Tetragonal Pb2NbSnO6 from first principles

This crystal was modelled from Sr2RuSnO6 (P4/mmm; itself made from SrRuO3 by substitution) by replacing Sr by Pb, then replacing Ru by Nb.

How was it computed?
The geometry is from PBE (our DFT code, 420 eV cutoff) under symmetry constraints. Values from the machine-learned potential SevenNet-0 follow a separate relaxation.

Computing times, on virtual CPUs of a shared Intel Xeon (Granite Rapids) server
Method | k-points | One run
PBE (our DFT code) | 8×8×4 | 1.7 min on 1 CPU
r2SCAN (VASP) | 8×8×4 | not given
SevenNet-0 | n/a | 1.3 s on 1 CPU
One run is the wall time to compute the 10-atom cell from scratch, at fixed geometry with those k-points, plus any analysis of its bands, orbitals and charges, which differs between methods.

A machine-learned potential finds that this structure, once disturbed, distorts and gains at least 26 meV per atom. The density of states is a broadened average over interpolated bands, and can be 20% or more from the value at the Fermi level itself.

Where are the atoms?
The crystal is tetragonal (P4/mmm). Its primitive cell in extended XYZ format, in Å:
10
Lattice="4.1319 0 0 0 4.1319 0 0 0 8.2764" pbc="T T T"
O 2.066 0 0
O 0 0 1.98
O 0 2.066 0
O 2.066 0 4.138
O 0 0 6.297
O 0 2.066 4.138
Pb 2.066 2.066 2.109
Pb 2.066 2.066 6.167
Nb 0 0 0
Sn 0 0 4.138

What does the calculation predict?
Property | Method and value
Formation energy (eV/atom) | PBE gives −1.637, SevenNet-0 gives −1.683
Volume per atom (Å³) | PBE gives 14.13, SevenNet-0 gives 14.05
Density of states at E_F (states/eV per atom) | PBE gives 0.32

It has no band gap in PBE, and the states at the Fermi level are mainly Nb d and Pb p.

What is known of its stability?
At 0 K, PBE finds a vibration that is very soft or unstable.